Trigonal FePtSe2 from first principles

FePtSe2 was derived from MnPtTe2 (P-3m1; itself made from MnTe by substitution) by replacing Te by Se, then replacing Mn by Zn, then replacing Zn by Fe.

Method
VASP relaxed the cell in PBE, with PBE PAW potentials (Fe, Se, Pt), a 500 eV cutoff, Gaussian smearing of 0.1 eV. A copy was also relaxed with the machine-learned potential MACE-MPA-0.

Computing times, on virtual CPUs of a shared server
Method | k-points | One run
PBE (VASP) | 11×11×7 | 3 min on 1 CPU
MACE-MPA-0 | n/a | under 1 s on 1 CPU
One run is the wall time to compute the 4-atom cell from scratch, at fixed geometry with those k-points, plus any analysis of its bands, orbitals and charges, which differs between methods.

A machine-learned potential finds that this structure, once disturbed, distorts and gains at least 115 meV per atom. The density of states is a broadened average over interpolated bands, and can be 20% or more from the value at the Fermi level itself. The Fermi velocity is from interpolated bands, which at times puts it 10 to 20% too low. Bulk FePtSe2 was computed with parallel spins. At its relaxed geometry under PBE, the lower of two antiparallel starts ends within 15 meV per magnetic atom, so the true order is left open.

Properties
Property | PBE | MACE-MPA-0
Formation energy (eV/atom) | −0.031 | −0.047
Spin moment per atom (μB) | 0.71 | n/a
Volume per atom (Å³) | 18.02 | 17.46
Density of states at E_F (states/eV per atom) | 1.03 | n/a
Mean Fermi velocity (10⁵ m/s) | 3.0 | n/a

It has no band gap in PBE, and the states at the Fermi level are mainly Fe d.

Stability
At 0 K, MACE-MPA-0 finds it unstable against strain.

Structure
The crystal is trigonal, P-3m1 (No. 164), with a = 3.912 Å, c = 5.439 Å. Its sites are Fe 1a (0, 0, 0); Se 2d (1/3, 2/3, 0.240); Pt 1b (0, 0, 1/2).